Relaxed structures: MnP2GeSe6

One point defect at a time was put into a sheet of MnP2GeSe6: Se-on-P antisite; Ge-on-P antisite; Se vacancy. The perfect cell has 30 atoms. Its lattice was held, and the atoms relaxed.

A sheet of MnP2GeSe6, spin-polarized, relaxed in PBEsol (GPAW):
30
Lattice="0 11.108 0 -9.6198 -5.554 0 0 0 16.4771" pbc="T T F"
Se -8.671 -3.65 6.535
Se -5.239 -1.774 6.535
Se -8.537 -0.13 6.535
Se -2.123 -0.13 6.535
Se -5.464 1.904 6.535
Se -8.445 3.78 6.535
Se -2.032 3.78 6.535
Se -5.33 5.424 6.535
Se -2.258 7.458 6.535
P -6.413 0 7.126
P 0 0 7.126
P -3.207 5.554 7.126
Ge -6.413 -3.703 8.239
Mn -3.207 -1.851 8.239
Ge -3.207 1.851 8.239
Mn -6.413 3.703 8.239
Mn 0 3.703 8.239
Ge 0 7.405 8.239
P -6.413 0 9.351
P 0 0 9.351
P -3.207 5.554 9.351
Se -7.588 -1.774 9.942
Se -4.29 -0.13 9.942
Se -7.362 1.904 9.942
Se -0.949 1.904 9.942
Se -4.381 3.78 9.942
Se -7.496 5.424 9.942
Se -1.083 5.424 9.942
Se -4.156 7.458 9.942
Se -1.174 9.334 9.942

A neutral Se-on-P antisite in a sheet of MnP2GeSe6, 30-atom cell, spin-polarized, relaxed in PBEsol (GPAW):
30
Lattice="0 11.108 0 -9.6198 -5.554 0 0 0 16.4771" pbc="T T F"
Se -8.4 -3.332 6.615
Se -5.311 -1.819 6.59
Se -2.534 -0.054 6.615
Se -8.539 -0.045 6.59
Se -5.389 1.864 6.59
Se -8.306 3.386 6.615
Se -2.082 3.753 6.574
Se -5.329 5.48 6.574
Se -2.209 7.429 6.574
Se 0 0 6.66
P -6.413 0 7.206
P -3.207 5.554 7.193
Mn -3.239 -1.853 8.184
Mn -9.605 -1.822 8.184
Mn -6.395 3.676 8.184
Ge -6.43 -3.65 8.314
Ge -9.565 1.84 8.314
Ge -3.244 1.81 8.314
P 0 0 9.084
P -6.413 0 9.432
P -3.207 5.554 9.421
Se -0.856 1.909 9.783
Se -7.539 5.341 9.783
Se -1.225 9.412 9.783
Se -7.648 -1.737 9.997
Se -4.291 -0.2 9.997
Se -7.301 1.938 9.997
Se -4.557 3.897 9.997
Se -1.097 5.213 9.997
Se -3.966 7.552 9.997

A neutral Ge-on-P antisite in a sheet of MnP2GeSe6, 30-atom cell, spin-polarized, relaxed in PBEsol (GPAW):
30
Lattice="0 11.108 0 -9.6198 -5.554 0 0 0 16.4771" pbc="T T F"
Se -8.592 -3.515 6.525
Se -2.28 -0.129 6.525
Se -8.368 3.644 6.525
Se -2.04 3.764 6.518
Se -5.34 5.439 6.518
Se -2.24 7.459 6.518
Se -5.294 -1.817 6.59
Se -8.546 -0.061 6.59
Se -5.4 1.878 6.59
Ge 0 0 7.094
P -3.207 5.554 7.105
P -6.413 0 7.168
Ge -6.48 -3.704 8.242
Ge -3.172 1.794 8.242
Ge -9.587 1.91 8.242
Mn -6.428 3.724 8.199
Mn -0.011 3.68 8.199
Mn -3.181 9.259 8.199
P -3.207 5.554 9.321
P -6.413 0 9.381
P 0 0 9.402
Se -7.636 -1.763 9.937
Se -4.275 -0.177 9.937
Se -7.329 1.94 9.937
Se -4.467 3.828 9.899
Se -1.082 5.326 9.899
Se -4.071 7.508 9.899
Se -0.893 1.957 9.986
Se -7.479 5.349 9.986
Se -1.248 9.356 9.986

A neutral Se vacancy in a sheet of MnP2GeSe6, 30-atom cell, spin-polarized, relaxed in PBEsol (GPAW):
29
Lattice="0 11.108 0 -9.6198 -5.554 0 0 0 16.4771" pbc="T T F"
Se -2.119 -0.153 6.524
Se -8.371 3.869 6.533
Se -8.725 -3.539 6.622
Se -5.301 -1.722 6.567
Se -5.545 1.885 6.568
Se -1.787 3.892 6.612
Se -5.24 5.362 6.552
Se -2.282 7.541 6.554
P -6.72 -0.005 6.997
P -9.616 -5.506 7.113
P -3.125 5.582 7.136
Ge -3.278 1.841 8.123
Ge -6.365 -3.664 8.17
Mn -3.287 -1.828 8.245
Ge -9.55 1.858 8.155
Mn -6.356 3.689 8.299
Mn -0.137 3.518 8.58
P -6.469 0.024 9.188
P -9.557 5.483 9.33
P -3.177 5.585 9.361
Se -4.334 -0.009 9.834
Se -1.041 9.132 9.771
Se -7.547 -1.808 9.896
Se -4.185 7.46 9.949
Se -7.384 1.889 9.966
Se -4.286 3.776 9.966
Se -7.462 5.429 9.959
Se -1.053 5.542 9.994
Se -1.09 1.657 10.078
